Computed properties of ZrTiCo2Si4 (Pm)

ZrTiCo2Si4 was built from ZrTiIr2Si4 (Pm; itself made from TiSi by substitution) by replacing Ir by Co.

How was it computed?
We optimised the atoms and lattice with plane-wave PBEsol in VASP, keeping the symmetry.

Computing times, on virtual CPUs of a shared server
Method | k-points | One run
PBEsol (VASP) | 7×9×6 | 4.2 min on 2 CPUs
rSCAN (VASP) | 7×9×6 | 8.1 min on 4 CPUs
One run is the wall time to compute the 8-atom cell from scratch, at fixed geometry with those k-points, plus any analysis of its bands, orbitals and charges, which differs between methods.

The density of states is a broadened average over interpolated bands, and can be 20% or more from the value at the Fermi level itself. The properties listed below are for a state with no moment on Co.

Where are the atoms?
{"space_group": "Pm (No. 6)", "abc_angstrom": [5.005, 3.756, 5.65], "angles": [90, 90.89, 90], "sites": [["Si", "1b", 0.8544, 0.5, 0.4975], ["Si", "1a", 0.1536, 0, 0.3978], ["Si", "1a", 0.3538, 0, 0.9929], ["Si", "1b", 0.6378, 0.5, 0.1079], ["Ti", "1b", 0.3625, 0.5, 0.6665], ["Zr", "1a", 0.8606, 0, 0.8335], ["Co", "1a", 0.6315, 0, 0.3468], ["Co", "1b", 0.1458, 0.5, 0.1572]]}

What does the calculation predict?
Formation energy (eV/atom): PBEsol gives −0.692
Volume per atom (Å³): PBEsol gives 13.28
Density of states at E_F (states/eV per atom): PBEsol gives 0.51

It has no band gap in PBEsol, and the states at the Fermi level are mainly Co d and Ti d. The machine-learned potential SevenNet-l3i5 has no result, as it relaxes the crystal to another structure.